Relaxed structures: BaLuCuFeO5

A uniaxial stress strained BaLuCuFeO5 along [110]. Positive strain is tensile. The atoms and the rest of the lattice relaxed, so that the only stress is the imposed one.

BaLuCuFeO5 (P4mm), spin-polarized, not the ground state, relaxed in r2SCAN (VASP):
{"group": "P4mm", "cell": {"a": 3.849, "c": 7.718}, "sites": [["Ba", "1a", 0, 0, 0.9943], ["Cu", "1b", 0.5, 0.5, 0.2559], ["Fe", "1b", 0.5, 0.5, 0.7013], ["Lu", "1a", 0, 0, 0.4604], ["O", "1b", 0.5, 0.5, 0.9395], ["O", "2c", 0, 0.5, 0.277], ["O", "2c", 0, 0.5, 0.6344]]}

BaLuCuFeO5 (P4mm), spin-polarized, not the ground state, relaxed in PBEsol (VASP):
{"group": "P4mm", "cell": {"a": 3.83, "c": 7.49}, "sites": [["Ba", "1a", 0, 0, 0.9832], ["Cu", "1b", 0.5, 0.5, 0.2513], ["Fe", "1b", 0.5, 0.5, 0.6963], ["Lu", "1a", 0, 0, 0.4571], ["O", "1b", 0.5, 0.5, 0.9427], ["O", "2c", 0, 0.5, 0.2775], ["O", "2c", 0, 0.5, 0.6444]]}

BaLuCuFeO5 (P4mm), -0.75% uniaxial strain along [110], spin-polarized, not the ground state, relaxed in r2SCAN (VASP):
{"group": "Cmm2", "cell": {"a": 5.402, "b": 5.45, "c": 7.753}, "sites": [["Ba", "2a", 0, 0, 0.0042], ["Cu", "2b", 0, 0.5, 0.7435], ["Fe", "2b", 0, 0.5, 0.2985], ["Lu", "2a", 0, 0, 0.5393], ["O", "2b", 0, 0.5, 0.0613], ["O", "4c", 0.25, 0.25, 0.3666], ["O", "4c", 0.25, 0.25, 0.7228]]}

BaLuCuFeO5 (P4mm), -0.75% uniaxial strain along [110], spin-polarized, not the ground state, relaxed in PBEsol (VASP):
{"group": "Cmm2", "cell": {"a": 5.376, "b": 5.427, "c": 7.516}, "sites": [["Ba", "2a", 0, 0, 0.0158], ["Cu", "2b", 0, 0.5, 0.7486], ["Fe", "2b", 0, 0.5, 0.3036], ["Lu", "2a", 0, 0, 0.5426], ["O", "2b", 0, 0.5, 0.0578], ["O", "4c", 0.25, 0.25, 0.3563], ["O", "4c", 0.25, 0.25, 0.7224]]}

BaLuCuFeO5 (P4mm), +0.75% uniaxial strain along [110], spin-polarized, not the ground state, relaxed in r2SCAN (VASP):
{"group": "Cmm2", "cell": {"a": 5.436, "b": 5.484, "c": 7.689}, "sites": [["Ba", "2a", 0, 0, 0.993], ["Cu", "2b", 0, 0.5, 0.2553], ["Fe", "2b", 0, 0.5, 0.7011], ["Lu", "2a", 0, 0, 0.4601], ["O", "2b", 0, 0.5, 0.9402], ["O", "4c", 0.25, 0.25, 0.2769], ["O", "4c", 0.25, 0.25, 0.6353]]}

BaLuCuFeO5 (P4mm), +0.75% uniaxial strain along [110], spin-polarized, not the ground state, relaxed in PBEsol (VASP):
{"group": "Cmm2", "cell": {"a": 5.408, "b": 5.458, "c": 7.466}, "sites": [["Ba", "2a", 0, 0, 0.9823], ["Cu", "2b", 0, 0.5, 0.2512], ["Fe", "2b", 0, 0.5, 0.6961], ["Lu", "2a", 0, 0, 0.457], ["O", "2b", 0, 0.5, 0.9432], ["O", "4c", 0.25, 0.25, 0.2773], ["O", "4c", 0.25, 0.25, 0.645]]}

BaLuCuFeO5 (P4mm), +1.5% uniaxial strain along [110], spin-polarized, not the ground state, relaxed in r2SCAN (VASP):
{"group": "Cmm2", "cell": {"a": 5.428, "b": 5.524, "c": 7.659}, "sites": [["Ba", "2a", 0, 0, 0.9917], ["Cu", "2b", 0, 0.5, 0.2549], ["Fe", "2b", 0, 0.5, 0.701], ["Lu", "2a", 0, 0, 0.4598], ["O", "2b", 0, 0.5, 0.9409], ["O", "4c", 0.25, 0.25, 0.2768], ["O", "4c", 0.25, 0.25, 0.6362]]}

BaLuCuFeO5 (P4mm), +1.5% uniaxial strain along [110], spin-polarized, not the ground state, relaxed in PBEsol (VASP):
{"group": "Cmm2", "cell": {"a": 5.398, "b": 5.498, "c": 7.442}, "sites": [["Ba", "2a", 0, 0, 0.9815], ["Cu", "2b", 0, 0.5, 0.2511], ["Fe", "2b", 0, 0.5, 0.696], ["Lu", "2a", 0, 0, 0.4568], ["O", "2b", 0, 0.5, 0.9436], ["O", "4c", 0.25, 0.25, 0.2771], ["O", "4c", 0.25, 0.25, 0.6456]]}

BaLuCuFeO5 (P4mm), +1.5% uniaxial strain along [110], other dimensions held, spin-polarized, not the ground state, relaxed in r2SCAN (VASP):
{"group": "Cmm2", "cell": {"a": 5.443, "b": 5.524, "c": 7.719}, "sites": [["Ba", "2a", 0, 0, 0.9941], ["Cu", "2b", 0, 0.5, 0.2564], ["Fe", "2b", 0, 0.5, 0.7008], ["Lu", "2a", 0, 0, 0.4609], ["O", "2b", 0, 0.5, 0.9389], ["O", "4c", 0.25, 0.25, 0.2771], ["O", "4c", 0.25, 0.25, 0.6345]]}

BaLuCuFeO5 (P4mm), +1.5% uniaxial strain along [110], other dimensions held, spin-polarized, not the ground state, relaxed in PBEsol (VASP):
{"group": "Cmm2", "cell": {"a": 5.417, "b": 5.498, "c": 7.491}, "sites": [["Ba", "2a", 0, 0, 0.983], ["Cu", "2b", 0, 0.5, 0.252], ["Fe", "2b", 0, 0.5, 0.6962], ["Lu", "2a", 0, 0, 0.4571], ["O", "2b", 0, 0.5, 0.9424], ["O", "4c", 0.25, 0.25, 0.2775], ["O", "4c", 0.25, 0.25, 0.6443]]}
